Relaxed structures: Al3BN2P2

Films of Al3BN2P2 with (11-20) faces were cut to different thicknesses. Each has the bulk's composition, and bare surfaces. Indices refer to the conventional cell of the ordered crystal (P3m1). The in-plane lattice was held at the bulk's, and all atoms relaxed.

Al3BN2P2 (P3m1), relaxed in r2SCAN+D3(BJ)-ATM:
{"group": "P3m1", "cell": {"a": 3.289, "c": 11.112}, "sites": [["Al", "1a", 0, 0, 0.7238], ["Al", "1c", "2/3", "1/3", 0.0355], ["Al", "1c", "2/3", "1/3", 0.5061], ["B", "1a", 0, 0, 0.2242], ["N", "1a", 0, 0, 0.0814], ["N", "1a", 0, 0, 0.5532], ["P", "1c", "2/3", "1/3", 0.2914], ["P", "1c", "2/3", "1/3", 0.8243]]}

The (11-20) surface of Al3BN2P2 (P3m1), 4.9 Å film, relaxed in r2SCAN:
24
Lattice="11.1384 0 0 0 5.7132 0 0 0 16.2866" pbc="T T F"
P 1.978 4.979 5.951
P 7.977 4.785 6.38
Al 3.039 3.036 6.47
N 4.829 2.938 6.66
N 10.126 2.897 6.717
Al 10.901 4.561 6.675
B 8.735 3.035 6.846
Al 5.672 4.528 6.78
P 7.809 1.812 8.143
Al 10.709 1.802 8.143
P 1.943 1.895 8.143
Al 5.349 1.879 8.143
Al 2.934 5.54 8.143
B 8.651 5.642 8.143
N 10.248 5.646 8.143
N 4.898 5.676 8.143
B 8.735 3.035 9.441
Al 5.672 4.528 9.507
N 4.829 2.938 9.626
N 10.126 2.897 9.569
Al 10.901 4.561 9.612
Al 3.039 3.036 9.817
P 7.977 4.785 9.907
P 1.978 4.979 10.336

The (11-20) surface of Al3BN2P2 (P3m1), 4.9 Å film, relaxed in PBEsol:
24
Lattice="11.1691 0 0 0 5.6929 0 0 0 16.2866" pbc="T T F"
P 1.99 4.988 5.947
P 8.009 4.774 6.384
Al 3.042 3.027 6.469
N 4.841 2.921 6.647
N 10.146 2.883 6.708
Al 10.946 4.541 6.679
Al 5.699 4.51 6.785
B 8.753 3.026 6.855
P 7.829 1.802 8.143
Al 10.728 1.795 8.143
P 1.937 1.882 8.143
Al 5.356 1.874 8.143
Al 2.948 5.498 8.143
B 8.675 5.613 8.143
N 10.263 5.622 8.143
N 4.91 5.659 8.143
B 8.753 3.026 9.432
Al 5.699 4.51 9.502
N 4.841 2.921 9.64
N 10.146 2.883 9.579
Al 10.946 4.541 9.608
Al 3.042 3.027 9.818
P 8.009 4.774 9.902
P 1.99 4.988 10.34

The (11-20) surface of Al3BN2P2 (P3m1), 4.9 Å film, relaxed in r2SCAN+D3(BJ)-ATM:
24
Lattice="11.115 0 0 0 5.6938 0 0 0 16.2866" pbc="T T F"
P 1.976 4.969 5.951
P 7.96 4.773 6.379
Al 3.032 3.023 6.465
N 4.82 2.924 6.658
N 10.105 2.884 6.716
Al 10.879 4.548 6.674
B 8.714 3.023 6.843
Al 5.66 4.514 6.779
P 7.79 1.806 8.143
Al 10.689 1.795 8.143
P 1.938 1.892 8.143
Al 5.338 1.87 8.143
Al 2.927 5.519 8.143
B 8.632 5.623 8.143
N 10.228 5.625 8.143
N 4.886 5.655 8.143
B 8.714 3.023 9.443
Al 5.66 4.514 9.508
N 4.82 2.924 9.628
N 10.105 2.884 9.571
Al 10.879 4.548 9.613
Al 3.032 3.023 9.821
P 7.96 4.773 9.908
P 1.976 4.969 10.336

The (11-20) surface of Al3BN2P2 (P3m1), 6.6 Å film, relaxed in r2SCAN:
32
Lattice="11.1384 0 0 0 5.7132 0 0 0 17.9299" pbc="T T F"
P 1.976 4.945 5.762
P 7.974 4.781 6.383
Al 3.031 3.067 6.48
N 4.808 2.982 6.775
Al 10.992 4.577 6.752
N 10.146 2.959 6.863
B 8.744 3.074 6.936
Al 5.734 4.524 6.907
Al 2.974 5.595 7.853
P 1.961 1.899 8.123
Al 5.362 1.863 8.13
N 4.881 5.697 8.097
B 8.647 5.666 8.093
N 10.24 5.665 8.122
P 7.839 1.84 8.179
Al 10.727 1.807 8.183
Al 10.727 4.663 9.747
N 4.881 2.84 9.833
B 8.647 2.809 9.836
N 10.24 2.809 9.808
Al 5.362 4.72 9.8
P 7.839 4.697 9.751
P 1.961 4.756 9.807
Al 2.974 2.738 10.077
B 8.744 0.217 10.994
Al 5.734 1.667 11.023
N 10.146 0.102 11.067
N 4.808 0.125 11.155
Al 10.992 1.721 11.178
Al 3.031 0.211 11.45
P 7.974 1.924 11.547
P 1.976 2.089 12.168

The (11-20) surface of Al3BN2P2 (P3m1), 6.6 Å film, relaxed in PBEsol:
32
Lattice="11.1691 0 0 0 5.6929 0 0 0 17.9299" pbc="T T F"
P 1.987 4.95 5.745
P 8.008 4.772 6.39
Al 3.03 3.058 6.482
N 4.817 2.967 6.766
Al 11.046 4.556 6.764
N 10.168 2.944 6.856
B 8.763 3.066 6.946
Al 5.767 4.502 6.919
Al 2.987 5.567 7.844
P 1.956 1.894 8.136
Al 5.372 1.859 8.137
B 8.67 5.642 8.1
N 10.255 5.641 8.123
N 4.894 5.678 8.1
P 7.862 1.833 8.187
Al 10.748 1.796 8.186
Al 10.748 4.642 9.743
P 7.862 4.679 9.743
N 4.894 2.832 9.83
B 8.67 2.796 9.83
N 10.255 2.795 9.807
P 1.956 4.74 9.794
Al 5.372 4.706 9.793
Al 2.987 2.721 10.086
B 8.763 0.22 10.984
Al 5.767 1.655 11.011
N 10.168 0.098 11.074
N 4.817 0.12 11.164
Al 11.046 1.709 11.166
Al 3.03 0.211 11.448
P 8.008 1.925 11.54
P 1.987 2.103 12.185

The (11-20) surface of Al3BN2P2 (P3m1), 6.6 Å film, relaxed in r2SCAN+D3(BJ)-ATM:
32
Lattice="11.115 0 0 0 5.6938 0 0 0 17.9299" pbc="T T F"
P 1.973 4.935 5.763
P 7.959 4.77 6.382
Al 3.023 3.054 6.478
N 4.799 2.968 6.772
Al 10.97 4.563 6.753
N 10.124 2.945 6.86
B 8.723 3.062 6.935
Al 5.724 4.509 6.907
Al 2.968 5.575 7.854
P 1.956 1.895 8.125
Al 5.35 1.856 8.132
B 8.628 5.647 8.096
N 10.219 5.645 8.125
N 4.871 5.676 8.101
P 7.821 1.834 8.181
Al 10.706 1.8 8.184
Al 10.706 4.647 9.746
P 7.821 4.681 9.749
N 4.871 2.829 9.829
B 8.628 2.8 9.834
N 10.219 2.798 9.805
P 1.956 4.742 9.805
Al 5.35 4.703 9.798
Al 2.968 2.728 10.076
B 8.723 0.215 10.995
Al 5.724 1.663 11.023
N 10.124 0.098 11.07
N 4.799 0.121 11.158
Al 10.97 1.716 11.177
Al 3.023 0.207 11.452
P 7.959 1.923 11.547
P 1.973 2.088 12.167

The (11-20) surface of Al3BN2P2 (P3m1), 8.2 Å film, relaxed in r2SCAN:
40
Lattice="11.1384 0 0 0 5.7132 0 0 0 19.5732" pbc="T T F"
P 1.994 4.967 5.732
Al 3.079 3.083 6.375
P 7.987 4.81 6.42
N 4.838 2.99 6.772
Al 11.027 4.59 6.796
N 10.153 2.983 6.871
B 8.755 3.094 6.942
Al 5.753 4.535 6.933
Al 2.978 5.598 7.837
P 1.938 1.891 7.919
B 8.648 5.675 8.144
P 7.838 1.842 8.16
Al 10.728 1.827 8.201
Al 5.399 1.877 8.158
N 4.888 5.703 8.155
N 10.252 5.676 8.195
Al 2.976 2.748 9.787
N 4.878 2.807 9.787
B 8.611 2.813 9.787
N 10.201 2.788 9.787
Al 5.35 4.725 9.787
P 7.862 4.734 9.787
Al 10.717 4.671 9.787
P 1.985 4.786 9.787
P 7.838 1.842 11.414
Al 10.728 1.827 11.373
Al 5.399 1.877 11.415
N 4.888 5.703 11.419
B 8.648 5.675 11.429
N 10.252 5.676 11.378
P 1.938 1.891 11.655
Al 2.978 5.598 11.736
B 8.755 3.094 12.631
Al 5.753 4.535 12.641
N 10.153 2.983 12.702
N 4.838 2.99 12.801
Al 11.027 4.59 12.778
Al 3.079 3.083 13.198
P 7.987 4.81 13.153
P 1.994 4.967 13.842

The (11-20) surface of Al3BN2P2 (P3m1), 8.2 Å film, relaxed in PBEsol:
40
Lattice="11.1691 0 0 0 5.6929 0 0 0 19.5732" pbc="T T F"
P 2.01 4.976 5.719
Al 3.082 3.074 6.369
P 8.019 4.801 6.43
N 4.849 2.973 6.763
Al 11.088 4.568 6.813
N 10.177 2.972 6.867
Al 5.785 4.512 6.947
B 8.776 3.087 6.954
Al 2.991 5.567 7.834
P 1.931 1.884 7.919
P 7.862 1.834 8.166
Al 10.749 1.817 8.205
Al 5.413 1.869 8.16
N 4.899 5.684 8.159
B 8.673 5.651 8.15
N 10.268 5.652 8.198
Al 2.985 2.737 9.787
N 4.892 2.798 9.787
B 8.629 2.805 9.787
N 10.213 2.776 9.787
Al 10.736 4.649 9.787
Al 5.365 4.707 9.787
P 7.885 4.717 9.787
P 1.974 4.778 9.787
P 7.862 1.834 11.407
Al 10.749 1.817 11.368
Al 5.413 1.869 11.413
N 4.899 5.684 11.414
B 8.673 5.651 11.423
N 10.268 5.652 11.375
P 1.931 1.884 11.655
Al 2.991 5.567 11.739
B 8.776 3.087 12.619
Al 5.785 4.512 12.626
N 10.177 2.972 12.706
N 4.849 2.973 12.81
Al 11.088 4.568 12.76
P 8.019 4.801 13.144
Al 3.082 3.074 13.204
P 2.01 4.976 13.855

The (11-20) surface of Al3BN2P2 (P3m1), 8.2 Å film, relaxed in r2SCAN+D3(BJ)-ATM:
40
Lattice="11.115 0 0 0 5.6938 0 0 0 19.5732" pbc="T T F"
P 1.992 4.956 5.735
Al 3.072 3.069 6.375
P 7.971 4.799 6.422
N 4.829 2.975 6.772
Al 11.006 4.576 6.799
N 10.132 2.97 6.871
B 8.735 3.083 6.943
Al 5.741 4.52 6.935
Al 2.973 5.578 7.841
P 1.932 1.886 7.923
B 8.629 5.656 8.148
P 7.82 1.837 8.164
Al 10.706 1.82 8.205
Al 5.388 1.869 8.162
N 4.877 5.682 8.159
N 10.231 5.656 8.199
Al 2.971 2.738 9.787
N 4.869 2.797 9.787
B 8.591 2.805 9.787
N 10.18 2.779 9.787
Al 5.34 4.708 9.787
P 7.843 4.718 9.787
Al 10.695 4.655 9.787
P 1.978 4.772 9.787
P 7.82 1.837 11.409
Al 10.706 1.82 11.369
Al 5.388 1.869 11.412
N 4.877 5.682 11.415
B 8.629 5.656 11.426
N 10.231 5.656 11.374
P 1.932 1.886 11.65
Al 2.973 5.578 11.733
B 8.735 3.083 12.63
Al 5.741 4.52 12.638
N 10.132 2.97 12.702
N 4.829 2.975 12.801
Al 11.006 4.576 12.774
Al 3.072 3.069 13.198
P 7.971 4.799 13.152
P 1.992 4.956 13.838
